Relaxed structures: ScAuGe

Films of ScAuGe with (11-20) faces were cut to different thicknesses. Each has the bulk's composition, and bare surfaces. The in-plane lattice was held at the bulk's, and all atoms relaxed.

The (11-20) surface of ScAuGe (P63mc), 4.3 Å film, relaxed in PBEsol (GPAW):
12
Lattice="6.7929 0 0 0 7.4738 0 0 0 15.1539" pbc="T T F"
Ge 5.09 1.466 6.304
Ge 1.694 6.008 6.304
Au 1.707 1.331 6.39
Au 5.103 6.142 6.39
Sc 0.001 3.738 7.018
Sc 3.398 3.736 7.018
Sc 0.001 0.001 8.136
Sc 3.398 7.473 8.136
Ge 1.694 2.271 8.85
Au 5.103 2.406 8.764
Au 1.707 5.068 8.764
Ge 5.09 5.202 8.85

The (11-20) surface of ScAuGe (P63mc), 6.5 Å film, relaxed in PBEsol (GPAW):
18
Lattice="6.7929 0 0 0 7.4738 0 0 0 17.3077" pbc="T T F"
Ge 4.713 1.382 6.196
Ge 1.317 6.092 6.196
Au 2.071 1.107 6.522
Au 5.468 6.367 6.522
Sc 6.778 3.379 6.73
Sc 3.381 4.094 6.73
Sc 0.1 0.304 8.654
Au 4.773 2.308 8.654
Ge 1.983 2.561 8.654
Ge 5.379 4.913 8.654
Au 1.377 5.166 8.654
Sc 3.496 7.17 8.654
Sc 6.778 3.379 10.578
Sc 3.381 4.094 10.578
Au 2.071 1.107 10.785
Au 5.468 6.367 10.785
Ge 4.713 1.382 11.111
Ge 1.317 6.092 11.111

The (11-20) surface of ScAuGe (P63mc), 8.6 Å film, relaxed in PBEsol (GPAW):
24
Lattice="6.7929 0 0 0 7.4738 0 0 0 19.4616" pbc="T T F"
Ge 4.818 1.468 6.301
Ge 1.422 6.006 6.301
Au 2.144 1.015 6.519
Au 5.541 6.459 6.519
Sc 3.254 3.705 6.687
Sc 6.651 3.769 6.687
Sc 3.477 0.02 8.591
Ge 1.35 2.502 8.555
Ge 4.747 4.972 8.555
Sc 0.081 7.454 8.591
Au 5.345 2.421 8.744
Au 1.949 5.053 8.744
Au 1.949 1.316 10.717
Au 5.345 6.158 10.717
Ge 4.747 1.235 10.906
Sc 0.081 3.717 10.871
Sc 3.477 3.757 10.871
Ge 1.35 6.239 10.906
Sc 6.651 0.032 12.775
Sc 3.254 7.442 12.775
Au 5.541 2.722 12.943
Au 2.144 4.752 12.943
Ge 1.422 2.269 13.16
Ge 4.818 5.205 13.16
